Relaxed structures: NiCuAl

In NiCuAl, every Ni atom was replaced by Ag or Pt. Each began in the structure of NiCuAl, and the atoms and the lattice relaxed within its symmetry.

NiCuAl (P3m1), relaxed in LDA (VASP):
{"group": "P3m1", "cell": {"a": 2.625, "c": 5.884}, "sites": [["Al", "1a", 0, 0, 0.0101], ["Cu", "1c", "2/3", "1/3", 0.6618], ["Ni", "1b", "1/3", "2/3", 0.3281]]}

PtCuAl (P3m1), relaxed in LDA (VASP):
{"group": "P3m1", "cell": {"a": 2.79, "c": 6.031}, "sites": [["Al", "1a", 0, 0, 0.9956], ["Cu", "1c", "2/3", "1/3", 0.6781], ["Pt", "1b", "1/3", "2/3", 0.3263]]}

AgCuAl (P3m1), held on the lattice of NiCuAl, relaxed in PBEsol (our DFT code):
{"group": "P3m1", "cell": {"a": 2.646, "c": 5.954}, "sites": [["Ag", "1b", "1/3", "2/3", 0.3355], ["Al", "1a", 0, 0, 0.9854], ["Cu", "1c", "2/3", "1/3", 0.6791]]}
